Relaxed structures: PdSi

Films of PdSi were cut with (001) or (100) faces. Each has the bulk's composition, and bare surfaces. The in-plane lattice was held at the bulk's, and all atoms relaxed.

The (001) surface of PdSi (Pnma), 9.1 Å film, relaxed in PBEsol (Quantum ESPRESSO):
12
Lattice="5.5485 0 0 0 3.4453 0 0 0 21.2275" pbc="T T F"
Si 3.802 0.861 6.606
Pd 5.461 2.584 7.289
Pd 2.75 2.584 7.947
Si 1.02 0.861 8.575
Si 4.541 2.584 9.541
Pd 2.793 0.861 10.294
Pd 0.019 0.861 10.933
Si 1.767 2.584 11.686
Si 3.794 0.861 12.653
Pd 5.525 2.584 13.28
Pd 2.686 2.584 13.939
Si 1.028 0.861 14.621

The (001) surface of PdSi (Pnma), 9.1 Å film, relaxed in optB88-vdW (CP2K):
12
Lattice="5.6597 0 0 0 3.5242 0 0 0 21.2275" pbc="T T F"
Si 3.874 0.881 6.51
Pd 5.58 2.643 7.297
Pd 2.827 2.643 7.889
Si 1.083 0.881 8.518
Si 4.587 2.643 9.555
Pd 2.825 0.881 10.305
Pd 5.655 0.881 10.923
Si 1.757 2.643 11.673
Si 3.913 0.881 12.709
Pd 5.657 2.643 13.338
Pd 2.75 2.643 13.93
Si 1.044 0.881 14.717

The (100) surface of PdSi (Pnma), 11.1 Å film, relaxed in PBEsol (Quantum ESPRESSO):
16
Lattice="3.4453 0 0 0 6.0927 0 0 0 23.2698" pbc="T T F"
Si 2.584 3.506 6.623
Pd 2.584 1.232 7.483
Pd 0.861 4.917 7.526
Si 0.861 2.558 8.405
Si 2.584 5.654 9.236
Pd 2.584 1.897 10.248
Pd 0.861 4.176 10.274
Si 0.861 0.431 11.19
Si 2.584 3.478 12.08
Pd 2.584 1.13 12.996
Pd 0.861 4.943 13.021
Si 0.861 2.607 14.033
Si 2.584 5.604 14.865
Pd 2.584 1.871 15.744
Pd 0.861 4.278 15.787
Si 0.861 0.46 16.647

The (100) surface of PdSi (Pnma), 11.1 Å film, relaxed in PBE (VASP):
16
Lattice="3.4611 0 0 0 6.1928 0 0 0 23.2698" pbc="T T F"
Si 2.596 3.548 6.549
Pd 2.596 1.265 7.438
Pd 0.865 4.985 7.459
Si 0.865 2.62 8.363
Si 2.596 5.757 9.202
Pd 2.596 1.921 10.239
Pd 0.865 4.25 10.252
Si 0.865 0.425 11.181
Si 2.596 3.521 12.088
Pd 2.596 1.154 13.018
Pd 0.865 5.017 13.03
Si 0.865 2.661 14.068
Si 2.596 5.716 14.907
Pd 2.596 1.888 15.81
Pd 0.865 4.362 15.831
Si 0.865 0.451 16.72

The (100) surface of PdSi (Pnma), 11.1 Å film, relaxed in optB88-vdW (CP2K):
16
Lattice="3.5242 0 0 0 6.1634 0 0 0 23.2698" pbc="T T F"
Si 2.643 3.567 6.445
Pd 2.643 1.272 7.413
Pd 0.881 4.971 7.395
Si 0.881 2.594 8.349
Si 2.643 5.692 9.158
Pd 2.643 1.896 10.237
Pd 0.881 4.223 10.23
Si 0.881 0.438 11.198
Si 2.643 3.519 12.071
Pd 2.643 1.142 13.04
Pd 0.881 4.978 13.033
Si 0.881 2.61 14.112
Si 2.643 5.676 14.921
Pd 2.643 1.89 15.875
Pd 0.881 4.354 15.857
Si 0.881 0.486 16.824
